Computed properties of Zr2S3Se (P-3m1)

This crystal was modelled from Mo2S3Se (P-3m1; itself made from MoS2 by substitution) by replacing Mo by Zr.

How was it computed?
PBE+D3(BJ): plane-wave DFT (VASP), gave the structure

Computing times, on virtual CPUs of a shared server
Method | k-points | One run
PBE+D3(BJ) (VASP) | 12×12×1 | 4.5 min on 1 CPU
One run is the wall time to compute the 12-atom cell from scratch, at fixed geometry with those k-points, plus any analysis of its bands, orbitals and charges, which differs between methods.

The density of states is a broadened average over interpolated bands, and can be 20% or more from the value at the Fermi level itself. The orbitals' densities at the program's own Fermi level add up to more than the PBE+D3(BJ) density of states. Two such values in three are over 10% too low, and some by half. The formation energy's elemental references include the S8 molecule.

Where are the atoms?
{"space_group": "P-3m1 (No. 164)", "abc_angstrom": [3.573, 3.573, 24.092], "angles": [90, 90, 120], "sites": [["S", "2d", 0.6667, 0.3333, 0.3039], ["S", "2d", 0.3333, 0.6667, 0.1874], ["S", "2d", 0.3333, 0.6667, 0.0582], ["Se", "2d", 0.6667, 0.3333, 0.4391], ["Zr", "2d", 0.6667, 0.3333, 0.1227], ["Zr", "2d", 0.3333, 0.6667, 0.3663]]}

What does the calculation predict?
Method | Formation energy (eV/atom) | Volume per atom (Å³) | Density of states within 0.4 eV of E_F (states/eV per atom)
PBE+D3(BJ) | −1.405 | 22.20 | 0.25

It has no band gap in PBE+D3(BJ), and the states at the Fermi level are mainly Zr d and S p.